Relaxed structures: C6H28N6S6Sn2

In C6H28N6S6Sn2, every Sn atom was replaced by Si, Ge or Pb. Each began in the structure of C6H28N6S6Sn2, and the atoms and the lattice relaxed within its symmetry.

C6H28N6S6Sn2 (P-1), relaxed in PBEsol (our DFT code):
{"group": "P-1", "cell": {"a": 8.864, "b": 10.627, "c": 12.102, "alpha": 75.06, "beta": 72.56, "gamma": 87.47}, "sites": [["C", "2i", 0.0081, 0.9689, 0.2163], ["C", "2i", 0.0655, 0.4573, 0.9759], ["C", "2i", 0.1057, 0.0751, 0.1139], ["C", "2i", 0.4197, 0.9216, 0.4039], ["C", "2i", 0.428, 0.5396, 0.5174], ["C", "2i", 0.4684, 0.9957, 0.7096], ["H", "2i", 0.002, 0.9303, 0.6555], ["H", "2i", 0.0259, 0.3958, 0.9283], ["H", "2i", 0.0442, 0.8716, 0.2034], ["H", "2i", 0.0624, 0.0906, 0.5968], ["H", "2i", 0.0695, 0.0758, 0.0338], ["H", "2i", 0.0748, 0.1706, 0.1336], ["H", "2i", 0.1046, 0.3933, 0.0489], ["H", "2i", 0.1174, 0.022, 0.7801], ["H", "2i", 0.1383, 0.9449, 0.3434], ["H", "2i", 0.1743, 0.5952, 0.8163], ["H", "2i", 0.199, 0.5104, 0.6289], ["H", "2i", 0.2263, 0.7986, 0.4578], ["H", "2i", 0.2378, 0.6071, 0.9331], ["H", "2i", 0.2643, 0.383, 0.5628], ["H", "2i", 0.2971, 0.4774, 0.8675], ["H", "2i", 0.3025, 0.9713, 0.0698], ["H", "2i", 0.3298, 0.4013, 0.6785], ["H", "2i", 0.3342, 0.1305, 0.0188], ["H", "2i", 0.3437, 0.8039, 0.3212], ["H", "2i", 0.3663, 0.9835, 0.4652], ["H", "2i", 0.369, 0.083, 0.1908], ["H", "2i", 0.3709, 0.9555, 0.6885], ["H", "2i", 0.3906, 0.5903, 0.4386], ["H", "2i", 0.395, 0.1679, 0.2918], ["H", "2i", 0.4174, 0.0552, 0.7736], ["H", "2i", 0.4522, 0.6128, 0.5608], ["H", "2i", 0.4632, 0.8258, 0.8432], ["H", "2i", 0.491, 0.849, 0.4484], ["N", "2i", 0.0223, 0.9755, 0.3336], ["N", "2i", 0.2035, 0.5393, 0.8931], ["N", "2i", 0.2757, 0.0583, 0.094], ["N", "2i", 0.2928, 0.8615, 0.3785], ["N", "2i", 0.2955, 0.4527, 0.6024], ["N", "2i", 0.452, 0.114, 0.231], ["S", "2i", 0.1013, 0.7122, 0.6671], ["S", "2i", 0.1303, 0.5945, 0.3449], ["S", "2i", 0.2553, 0.2284, 0.4734], ["S", "2i", 0.2554, 0.776, 0.0014], ["S", "2i", 0.3455, 0.4103, 0.1383], ["S", "2i", 0.4168, 0.2984, 0.8246], ["Sn", "2i", 0.1418, 0.3673, 0.3361], ["Sn", "2i", 0.3465, 0.6368, 0.1506]]}

C6H28N6S6Sn2 (P-1), relaxed in r2SCAN (our DFT code):
{"group": "P-1", "cell": {"a": 8.886, "b": 10.708, "c": 12.251, "alpha": 74.79, "beta": 73.07, "gamma": 88.46}, "sites": [["C", "2i", 0.0112, 0.9702, 0.2122], ["C", "2i", 0.0632, 0.4571, 0.9759], ["C", "2i", 0.1133, 0.0743, 0.1104], ["C", "2i", 0.4257, 0.9215, 0.4048], ["C", "2i", 0.4299, 0.54, 0.5177], ["C", "2i", 0.4614, 0.9913, 0.7047], ["H", "2i", 0.0015, 0.0709, 0.3381], ["H", "2i", 0.0223, 0.4009, 0.9266], ["H", "2i", 0.0439, 0.8737, 0.2032], ["H", "2i", 0.0558, 0.0868, 0.603], ["H", "2i", 0.0828, 0.1693, 0.1252], ["H", "2i", 0.084, 0.0709, 0.0302], ["H", "2i", 0.0986, 0.3908, 0.047], ["H", "2i", 0.112, 0.0195, 0.7851], ["H", "2i", 0.1387, 0.9529, 0.3369], ["H", "2i", 0.1788, 0.5944, 0.8204], ["H", "2i", 0.2008, 0.5086, 0.6252], ["H", "2i", 0.2312, 0.8023, 0.4506], ["H", "2i", 0.2397, 0.603, 0.9358], ["H", "2i", 0.2628, 0.3859, 0.561], ["H", "2i", 0.2947, 0.4779, 0.8716], ["H", "2i", 0.31, 0.9738, 0.0759], ["H", "2i", 0.3257, 0.4017, 0.6751], ["H", "2i", 0.3426, 0.1299, 0.0265], ["H", "2i", 0.3495, 0.8103, 0.3186], ["H", "2i", 0.3675, 0.9502, 0.6817], ["H", "2i", 0.3723, 0.9778, 0.4674], ["H", "2i", 0.3757, 0.0856, 0.2011], ["H", "2i", 0.3946, 0.5929, 0.4408], ["H", "2i", 0.4013, 0.1687, 0.2975], ["H", "2i", 0.4091, 0.0451, 0.7696], ["H", "2i", 0.4562, 0.6083, 0.5627], ["H", "2i", 0.4615, 0.8218, 0.8349], ["H", "2i", 0.4947, 0.8482, 0.4466], ["N", "2i", 0.0258, 0.979, 0.3282], ["N", "2i", 0.2046, 0.5384, 0.8958], ["N", "2i", 0.2814, 0.0587, 0.0985], ["N", "2i", 0.2946, 0.4529, 0.6001], ["N", "2i", 0.2994, 0.8651, 0.375], ["N", "2i", 0.4575, 0.1177, 0.2379], ["S", "2i", 0.105, 0.7137, 0.6691], ["S", "2i", 0.1311, 0.5915, 0.3433], ["S", "2i", 0.2479, 0.2279, 0.4729], ["S", "2i", 0.259, 0.7756, 0.0036], ["S", "2i", 0.3428, 0.4111, 0.1412], ["S", "2i", 0.4152, 0.2991, 0.823], ["Sn", "2i", 0.1379, 0.3658, 0.3353], ["Sn", "2i", 0.3477, 0.637, 0.1521]]}

C6H28N6S6Si2 (P-1), relaxed in r2SCAN (our DFT code):
{"group": "P-1", "cell": {"a": 8.629, "b": 10.529, "c": 12.062, "alpha": 73.41, "beta": 72.79, "gamma": 89.57}, "sites": [["C", "2i", 0.0102, 0.9662, 0.2186], ["C", "2i", 0.0643, 0.4566, 0.9766], ["C", "2i", 0.1175, 0.0692, 0.107], ["C", "2i", 0.4303, 0.5409, 0.5199], ["C", "2i", 0.4331, 0.9219, 0.4025], ["C", "2i", 0.4531, 0.9823, 0.7111], ["H", "2i", 0.012, 0.0784, 0.3364], ["H", "2i", 0.0229, 0.4025, 0.9244], ["H", "2i", 0.0399, 0.8658, 0.2163], ["H", "2i", 0.0547, 0.0837, 0.5926], ["H", "2i", 0.0857, 0.0592, 0.0282], ["H", "2i", 0.0898, 0.1686, 0.1139], ["H", "2i", 0.0955, 0.3866, 0.0511], ["H", "2i", 0.1171, 0.0248, 0.777], ["H", "2i", 0.1463, 0.9537, 0.3401], ["H", "2i", 0.1893, 0.6004, 0.8198], ["H", "2i", 0.1894, 0.5063, 0.6267], ["H", "2i", 0.2311, 0.7947, 0.4524], ["H", "2i", 0.2492, 0.6035, 0.9409], ["H", "2i", 0.2525, 0.3867, 0.5577], ["H", "2i", 0.307, 0.4815, 0.8719], ["H", "2i", 0.3136, 0.3946, 0.6778], ["H", "2i", 0.3174, 0.9656, 0.0788], ["H", "2i", 0.3538, 0.8093, 0.3151], ["H", "2i", 0.3564, 0.1267, 0.017], ["H", "2i", 0.3574, 0.9369, 0.6889], ["H", "2i", 0.3772, 0.9754, 0.4678], ["H", "2i", 0.3774, 0.0884, 0.1928], ["H", "2i", 0.397, 0.0338, 0.7779], ["H", "2i", 0.3978, 0.174, 0.2923], ["H", "2i", 0.3983, 0.6027, 0.4419], ["H", "2i", 0.4599, 0.8083, 0.8447], ["H", "2i", 0.4619, 0.6027, 0.5702], ["H", "2i", 0.4934, 0.1515, 0.5564], ["N", "2i", 0.0299, 0.9823, 0.3324], ["N", "2i", 0.2143, 0.5415, 0.8968], ["N", "2i", 0.2852, 0.4504, 0.6011], ["N", "2i", 0.2904, 0.0551, 0.0941], ["N", "2i", 0.303, 0.8615, 0.3745], ["N", "2i", 0.4594, 0.1252, 0.2311], ["S", "2i", 0.0746, 0.7011, 0.6741], ["S", "2i", 0.1438, 0.5745, 0.3398], ["S", "2i", 0.2408, 0.2413, 0.4545], ["S", "2i", 0.264, 0.7576, 0.0294], ["S", "2i", 0.3383, 0.4235, 0.1489], ["S", "2i", 0.441, 0.3101, 0.8202], ["Si", "2i", 0.1503, 0.3727, 0.3261], ["Si", "2i", 0.3393, 0.6254, 0.1645]]}

C6H28N6S6Ge2 (P-1), relaxed in PBEsol (VASP):
{"group": "P-1", "cell": {"a": 8.624, "b": 10.494, "c": 11.927, "alpha": 74.2, "beta": 72.68, "gamma": 88.22}, "sites": [["C", "2i", 0.0058, 0.9666, 0.2192], ["C", "2i", 0.0665, 0.4563, 0.9769], ["C", "2i", 0.1071, 0.0737, 0.1113], ["C", "2i", 0.4261, 0.9223, 0.4043], ["C", "2i", 0.4271, 0.5403, 0.5177], ["C", "2i", 0.4602, 0.9896, 0.7119], ["Ge", "2i", 0.15, 0.3709, 0.3301], ["Ge", "2i", 0.3392, 0.6311, 0.1596], ["H", "2i", 0.0048, 0.0725, 0.3443], ["H", "2i", 0.0255, 0.3945, 0.9283], ["H", "2i", 0.0407, 0.8672, 0.2087], ["H", "2i", 0.0614, 0.091, 0.5902], ["H", "2i", 0.0689, 0.0729, 0.0306], ["H", "2i", 0.0785, 0.1716, 0.1282], ["H", "2i", 0.103, 0.391, 0.0534], ["H", "2i", 0.1236, 0.0246, 0.7761], ["H", "2i", 0.1449, 0.9429, 0.345], ["H", "2i", 0.1811, 0.5973, 0.8153], ["H", "2i", 0.1895, 0.5086, 0.6305], ["H", "2i", 0.2273, 0.7928, 0.4593], ["H", "2i", 0.2462, 0.6068, 0.9356], ["H", "2i", 0.2561, 0.3821, 0.5624], ["H", "2i", 0.3068, 0.9663, 0.0711], ["H", "2i", 0.307, 0.4781, 0.8677], ["H", "2i", 0.3234, 0.398, 0.681], ["H", "2i", 0.3444, 0.1292, 0.0126], ["H", "2i", 0.3506, 0.8025, 0.3192], ["H", "2i", 0.361, 0.9462, 0.6906], ["H", "2i", 0.3693, 0.9831, 0.4668], ["H", "2i", 0.3701, 0.0846, 0.1861], ["H", "2i", 0.3907, 0.5934, 0.4367], ["H", "2i", 0.3947, 0.1724, 0.2891], ["H", "2i", 0.4062, 0.0482, 0.7769], ["H", "2i", 0.4548, 0.6128, 0.5621], ["H", "2i", 0.4603, 0.8176, 0.8494], ["H", "2i", 0.4996, 0.1501, 0.5502], ["N", "2i", 0.025, 0.9759, 0.3362], ["N", "2i", 0.2112, 0.54, 0.8933], ["N", "2i", 0.2815, 0.0566, 0.0908], ["N", "2i", 0.2884, 0.4511, 0.6037], ["N", "2i", 0.2974, 0.8582, 0.3787], ["N", "2i", 0.4549, 0.1191, 0.2275], ["S", "2i", 0.0822, 0.7068, 0.6704], ["S", "2i", 0.1354, 0.5825, 0.3432], ["S", "2i", 0.2523, 0.2373, 0.462], ["S", "2i", 0.2557, 0.7655, 0.0188], ["S", "2i", 0.3447, 0.4201, 0.144], ["S", "2i", 0.4336, 0.302, 0.8232]]}

C6H28N6S6Ge2 (P-1), relaxed in r2SCAN (our DFT code):
{"group": "P-1", "cell": {"a": 8.695, "b": 10.596, "c": 12.112, "alpha": 73.9, "beta": 73.0, "gamma": 89.18}, "sites": [["C", "2i", 0.0111, 0.9676, 0.2162], ["C", "2i", 0.0641, 0.4567, 0.9767], ["C", "2i", 0.1166, 0.0715, 0.1084], ["C", "2i", 0.4299, 0.5409, 0.5181], ["C", "2i", 0.4315, 0.9216, 0.4033], ["C", "2i", 0.4552, 0.9848, 0.7084], ["Ge", "2i", 0.1459, 0.3695, 0.3296], ["Ge", "2i", 0.342, 0.6303, 0.1604], ["H", "2i", 0.0095, 0.0749, 0.3373], ["H", "2i", 0.0232, 0.4009, 0.926], ["H", "2i", 0.0422, 0.8689, 0.2108], ["H", "2i", 0.054, 0.0855, 0.5962], ["H", "2i", 0.0853, 0.0649, 0.0287], ["H", "2i", 0.0878, 0.1689, 0.1192], ["H", "2i", 0.0965, 0.3889, 0.0508], ["H", "2i", 0.1151, 0.0231, 0.7801], ["H", "2i", 0.1451, 0.9524, 0.3389], ["H", "2i", 0.1858, 0.5976, 0.8202], ["H", "2i", 0.1929, 0.5079, 0.6259], ["H", "2i", 0.2332, 0.7961, 0.4504], ["H", "2i", 0.2465, 0.6034, 0.9391], ["H", "2i", 0.2551, 0.3866, 0.5596], ["H", "2i", 0.3032, 0.4798, 0.8727], ["H", "2i", 0.3155, 0.9685, 0.0782], ["H", "2i", 0.3185, 0.3987, 0.6768], ["H", "2i", 0.3527, 0.1277, 0.0209], ["H", "2i", 0.3553, 0.8097, 0.315], ["H", "2i", 0.3602, 0.9411, 0.6854], ["H", "2i", 0.3754, 0.9755, 0.468], ["H", "2i", 0.3766, 0.088, 0.1963], ["H", "2i", 0.3963, 0.5974, 0.4397], ["H", "2i", 0.3986, 0.1722, 0.2955], ["H", "2i", 0.4001, 0.0364, 0.775], ["H", "2i", 0.459, 0.6071, 0.565], ["H", "2i", 0.4611, 0.8122, 0.8402], ["H", "2i", 0.4959, 0.1514, 0.5554], ["N", "2i", 0.0296, 0.9804, 0.331], ["N", "2i", 0.2113, 0.5401, 0.8968], ["N", "2i", 0.2881, 0.0564, 0.0961], ["N", "2i", 0.2882, 0.4521, 0.6007], ["N", "2i", 0.3036, 0.8621, 0.3738], ["N", "2i", 0.4585, 0.1231, 0.2344], ["S", "2i", 0.0853, 0.707, 0.6718], ["S", "2i", 0.1385, 0.5797, 0.3413], ["S", "2i", 0.2432, 0.2365, 0.4614], ["S", "2i", 0.2625, 0.7644, 0.0206], ["S", "2i", 0.3404, 0.4201, 0.147], ["S", "2i", 0.4315, 0.3048, 0.8224]]}

C6H28N6S6Pb2 (P-1), relaxed in LDA (CP2K):
{"group": "P-1", "cell": {"a": 8.592, "b": 10.422, "c": 11.764, "alpha": 75.86, "beta": 72.89, "gamma": 87.51}, "sites": [["C", "2i", 0.0081, 0.9695, 0.2119], ["C", "2i", 0.0655, 0.4561, 0.9739], ["C", "2i", 0.1094, 0.0761, 0.1094], ["C", "2i", 0.4242, 0.92, 0.4085], ["C", "2i", 0.4263, 0.5401, 0.5186], ["C", "2i", 0.4602, 0.9949, 0.7038], ["H", "2i", 0.0044, 0.9286, 0.6553], ["H", "2i", 0.0217, 0.3951, 0.9243], ["H", "2i", 0.0441, 0.8707, 0.1966], ["H", "2i", 0.0641, 0.0918, 0.5979], ["H", "2i", 0.0752, 0.1733, 0.1292], ["H", "2i", 0.0769, 0.0759, 0.0252], ["H", "2i", 0.1064, 0.3886, 0.0468], ["H", "2i", 0.121, 0.0199, 0.7855], ["H", "2i", 0.1448, 0.9437, 0.3426], ["H", "2i", 0.1783, 0.595, 0.8115], ["H", "2i", 0.1929, 0.511, 0.6338], ["H", "2i", 0.2278, 0.7955, 0.4569], ["H", "2i", 0.242, 0.6081, 0.931], ["H", "2i", 0.2605, 0.3795, 0.5661], ["H", "2i", 0.3034, 0.4722, 0.8657], ["H", "2i", 0.3127, 0.9706, 0.0674], ["H", "2i", 0.3304, 0.4001, 0.6835], ["H", "2i", 0.3441, 0.1323, 0.0168], ["H", "2i", 0.3525, 0.8046, 0.3162], ["H", "2i", 0.3618, 0.9536, 0.6794], ["H", "2i", 0.3673, 0.9809, 0.4735], ["H", "2i", 0.3711, 0.0829, 0.1921], ["H", "2i", 0.3852, 0.5905, 0.4389], ["H", "2i", 0.3963, 0.1687, 0.3009], ["H", "2i", 0.4045, 0.0546, 0.7703], ["H", "2i", 0.4527, 0.6161, 0.5618], ["H", "2i", 0.4563, 0.8239, 0.8382], ["H", "2i", 0.4961, 0.8449, 0.4539], ["N", "2i", 0.0233, 0.9756, 0.332], ["N", "2i", 0.2075, 0.537, 0.8906], ["N", "2i", 0.2837, 0.0592, 0.0935], ["N", "2i", 0.2928, 0.4527, 0.6059], ["N", "2i", 0.2964, 0.861, 0.3774], ["N", "2i", 0.4561, 0.1149, 0.2367], ["Pb", "2i", 0.1359, 0.3631, 0.3391], ["Pb", "2i", 0.3445, 0.6442, 0.146], ["S", "2i", 0.1164, 0.7227, 0.6664], ["S", "2i", 0.1165, 0.599, 0.3498], ["S", "2i", 0.2426, 0.7852, 0.9932], ["S", "2i", 0.2599, 0.2238, 0.4804], ["S", "2i", 0.3517, 0.4085, 0.1324], ["S", "2i", 0.4089, 0.2866, 0.8264]]}

C6H28N6S6Ge2 (P-1), held on the lattice of C6H28N6S6Sn2, relaxed in PBEsol (VASP):
{"group": "P-1", "cell": {"a": 8.821, "b": 10.603, "c": 12.051, "alpha": 75.11, "beta": 72.58, "gamma": 87.47}, "sites": [["C", "2i", 0.008, 0.967, 0.2208], ["C", "2i", 0.0668, 0.4572, 0.977], ["C", "2i", 0.1036, 0.0736, 0.1161], ["C", "2i", 0.4227, 0.9256, 0.3999], ["C", "2i", 0.4274, 0.5399, 0.5169], ["C", "2i", 0.4676, 0.9921, 0.7162], ["Ge", "2i", 0.1504, 0.3729, 0.3294], ["Ge", "2i", 0.3402, 0.6267, 0.161], ["H", "2i", 0.005, 0.0697, 0.3477], ["H", "2i", 0.029, 0.3946, 0.9289], ["H", "2i", 0.0449, 0.8696, 0.2076], ["H", "2i", 0.0578, 0.091, 0.5914], ["H", "2i", 0.0623, 0.0743, 0.0376], ["H", "2i", 0.0746, 0.1693, 0.1365], ["H", "2i", 0.1049, 0.3948, 0.0518], ["H", "2i", 0.1189, 0.025, 0.7738], ["H", "2i", 0.1438, 0.9421, 0.346], ["H", "2i", 0.1746, 0.5955, 0.8184], ["H", "2i", 0.1955, 0.5109, 0.6278], ["H", "2i", 0.2297, 0.7978, 0.4586], ["H", "2i", 0.2395, 0.6065, 0.9369], ["H", "2i", 0.262, 0.3848, 0.5594], ["H", "2i", 0.3007, 0.9671, 0.0702], ["H", "2i", 0.3012, 0.4793, 0.8678], ["H", "2i", 0.3276, 0.4016, 0.677], ["H", "2i", 0.3336, 0.1277, 0.0152], ["H", "2i", 0.3466, 0.8023, 0.3205], ["H", "2i", 0.3671, 0.0843, 0.1838], ["H", "2i", 0.3681, 0.951, 0.6971], ["H", "2i", 0.3686, 0.9891, 0.46], ["H", "2i", 0.3919, 0.5908, 0.4367], ["H", "2i", 0.3925, 0.1714, 0.2852], ["H", "2i", 0.4178, 0.0529, 0.7797], ["H", "2i", 0.4515, 0.6126, 0.5613], ["H", "2i", 0.4665, 0.8216, 0.8507], ["H", "2i", 0.4972, 0.8557, 0.4446], ["N", "2i", 0.0259, 0.9747, 0.3375], ["N", "2i", 0.2057, 0.5401, 0.8946], ["N", "2i", 0.2751, 0.0561, 0.0914], ["N", "2i", 0.293, 0.453, 0.601], ["N", "2i", 0.2956, 0.8602, 0.3783], ["N", "2i", 0.4506, 0.117, 0.2244], ["S", "2i", 0.078, 0.701, 0.6708], ["S", "2i", 0.1397, 0.5834, 0.3416], ["S", "2i", 0.2475, 0.2391, 0.4605], ["S", "2i", 0.2623, 0.7604, 0.0205], ["S", "2i", 0.3404, 0.417, 0.1459], ["S", "2i", 0.4377, 0.3092, 0.8211]]}
